Crystal record: CuZnO2 (P4/nmm)

CuZnO2 was built from SnZnO2 (P4/nmm; itself made from SnO by substitution) by replacing Sn by Ge, then replacing Ge by Cu.

PBEsol: plane-wave DFT (VASP), gave the structure
MACE-MPA-0: machine-learned potential, relaxed for itself

Computing times, on virtual CPUs of a shared server
Method | k-points | One run
PBEsol (VASP) | 9×9×4 | 5 min on 1 CPU
SCAN (VASP) | 9×9×4 | 9.4 min on 4 CPUs
MACE-MPA-0 | n/a | under 1 s on 1 CPU
One run is the wall time to compute the 8-atom cell from scratch, at fixed geometry with those k-points, plus any analysis of its bands, orbitals and charges, which differs between methods.

A machine-learned potential finds that this structure, once disturbed, distorts and gains at least 103 meV per atom. The density of states is a broadened average over interpolated bands, and can be 20% or more from the value at the Fermi level itself.

The crystal is tetragonal (P4/nmm). Its primitive cell in POSCAR format:
CuZnO2
1.0
3.8645 0 0
0 3.8645 0
0 0 6.7388
O Zn Cu
4 2 2
Direct
0.5 0.5 0
0 0 0
0.5 0.5 0.5
0 0 0.5
0 0.5 0.936
0.5 0 0.064
0.5 0 0.4704
0 0.5 0.5296

Formation energy (eV/atom): PBEsol gives −0.774, MACE-MPA-0 gives −0.884
Volume per atom (Å³): PBEsol gives 12.58, MACE-MPA-0 gives 12.96
Density of states at E_F (states/eV per atom): PBEsol gives 0.31

It has no band gap in PBEsol, and the states at the Fermi level are mainly O p and Cu d.

At 0 K, MACE-MPA-0 finds it unstable, with imaginary vibration at the zone centre (down to 91i cm⁻¹).